Relaxed structures: CdHg4Zn3S8

One point defect at a time was put into CdHg4Zn3S8: Hg vacancy (site 2 of 4); Hg vacancy (site 3 of 4). The perfect cell has 48 atoms. Its lattice was held, and the atoms relaxed.

A neutral Hg vacancy (site 2 of 4) in CdHg4Zn3S8 (P3m1), 48-atom cell, spin-polarized, relaxed in r2SCAN:
{"group": "P31m", "cell": {"a": 6.961, "c": 26.794}, "sites": [["Cd", "3c", 0, 0.3282, 0.1325], ["Hg", "1a", 0, 0, 0.9972], ["Hg", "2b", "1/3", "2/3", 0.0012], ["Hg", "2b", "1/3", "2/3", 0.2492], ["Hg", "3c", 0, 0.3203, 0.3866], ["Hg", "3c", 0, 0.3343, 0.8645], ["S", "1a", 0, 0, 0.0907], ["S", "1a", 0, 0, 0.3454], ["S", "1a", 0, 0, 0.5978], ["S", "1a", 0, 0, 0.8255], ["S", "2b", "1/3", "2/3", 0.0944], ["S", "2b", "1/3", "2/3", 0.3507], ["S", "2b", "1/3", "2/3", 0.5976], ["S", "2b", "1/3", "2/3", 0.825], ["S", "3c", 0, 0.2994, 0.2256], ["S", "3c", 0, 0.3332, 0.7118], ["S", "3c", 0, 0.3333, 0.4837], ["S", "3c", 0, 0.3366, 0.9588], ["Zn", "1a", 0, 0, 0.5094], ["Zn", "1a", 0, 0, 0.7372], ["Zn", "2b", "1/3", "2/3", 0.509], ["Zn", "2b", "1/3", "2/3", 0.7369], ["Zn", "3c", 0, 0.3334, 0.6233]]}

A neutral Hg vacancy (site 2 of 4) in CdHg4Zn3S8 (P3m1), 48-atom cell, spin-polarized, relaxed in PBEsol:
{"group": "P31m", "cell": {"a": 6.914, "c": 26.528}, "sites": [["Cd", "3c", 0, 0.3282, 0.1329], ["Hg", "1a", 0, 0, 0.9974], ["Hg", "2b", "1/3", "2/3", 0.0014], ["Hg", "2b", "1/3", "2/3", 0.2486], ["Hg", "3c", 0, 0.3204, 0.3858], ["Hg", "3c", 0, 0.3343, 0.8648], ["S", "1a", 0, 0, 0.0911], ["S", "1a", 0, 0, 0.3444], ["S", "1a", 0, 0, 0.5976], ["S", "1a", 0, 0, 0.8263], ["S", "2b", "1/3", "2/3", 0.0949], ["S", "2b", "1/3", "2/3", 0.3502], ["S", "2b", "1/3", "2/3", 0.5974], ["S", "2b", "1/3", "2/3", 0.8257], ["S", "3c", 0, 0.2965, 0.2261], ["S", "3c", 0, 0.3332, 0.712], ["S", "3c", 0, 0.3332, 0.483], ["S", "3c", 0, 0.3366, 0.9594], ["Zn", "1a", 0, 0, 0.5087], ["Zn", "1a", 0, 0, 0.7375], ["Zn", "2b", "1/3", "2/3", 0.5083], ["Zn", "2b", "1/3", "2/3", 0.7371], ["Zn", "3c", 0, 0.3334, 0.6231]]}

A neutral Hg vacancy (site 3 of 4) in CdHg4Zn3S8 (P3m1), 48-atom cell, spin-polarized, relaxed in r2SCAN:
{"group": "P31m", "cell": {"a": 6.961, "c": 26.794}, "sites": [["Cd", "1a", 0, 0, 0.1278], ["Cd", "2b", "1/3", "2/3", 0.1302], ["Hg", "1a", 0, 0, 0.8632], ["Hg", "2b", "1/3", "2/3", 0.385], ["Hg", "2b", "1/3", "2/3", 0.862], ["Hg", "3c", 0, 0.665, 0.9975], ["Hg", "3c", 0, 0.67, 0.2663], ["S", "1a", 0, 0, 0.2213], ["S", "1a", 0, 0, 0.485], ["S", "1a", 0, 0, 0.7102], ["S", "1a", 0, 0, 0.9577], ["S", "2b", "1/3", "2/3", 0.224], ["S", "2b", "1/3", "2/3", 0.4833], ["S", "2b", "1/3", "2/3", 0.7104], ["S", "2b", "1/3", "2/3", 0.9568], ["S", "3c", 0, 0.6646, 0.0913], ["S", "3c", 0, 0.6661, 0.5968], ["S", "3c", 0, 0.6676, 0.8236], ["S", "3c", 0, 0.6994, 0.3578], ["Zn", "1a", 0, 0, 0.6211], ["Zn", "2b", "1/3", "2/3", 0.6214], ["Zn", "3c", 0, 0.6672, 0.7351], ["Zn", "3c", 0, 0.671, 0.5072]]}

A neutral Hg vacancy (site 3 of 4) in CdHg4Zn3S8 (P3m1), 48-atom cell, spin-polarized, relaxed in PBEsol (doubtful):
{"group": "P31m", "cell": {"a": 6.914, "c": 26.528}, "sites": [["Cd", "1a", 0, 0, 0.1278], ["Cd", "2b", "1/3", "2/3", 0.13], ["Hg", "1a", 0, 0, 0.8631], ["Hg", "2b", "1/3", "2/3", 0.3859], ["Hg", "2b", "1/3", "2/3", 0.8621], ["Hg", "3c", 0, 0.6653, 0.9973], ["Hg", "3c", 0, 0.6695, 0.2659], ["S", "1a", 0, 0, 0.2215], ["S", "1a", 0, 0, 0.4821], ["S", "1a", 0, 0, 0.7106], ["S", "1a", 0, 0, 0.958], ["S", "2b", "1/3", "2/3", 0.2241], ["S", "2b", "1/3", "2/3", 0.4833], ["S", "2b", "1/3", "2/3", 0.7109], ["S", "2b", "1/3", "2/3", 0.9572], ["S", "3c", 0, 0.6648, 0.0914], ["S", "3c", 0, 0.6661, 0.5968], ["S", "3c", 0, 0.6674, 0.8243], ["S", "3c", 0, 0.6997, 0.3576], ["Zn", "1a", 0, 0, 0.6208], ["Zn", "2b", "1/3", "2/3", 0.6212], ["Zn", "3c", 0, 0.6672, 0.7351], ["Zn", "3c", 0, 0.6753, 0.5069]]}
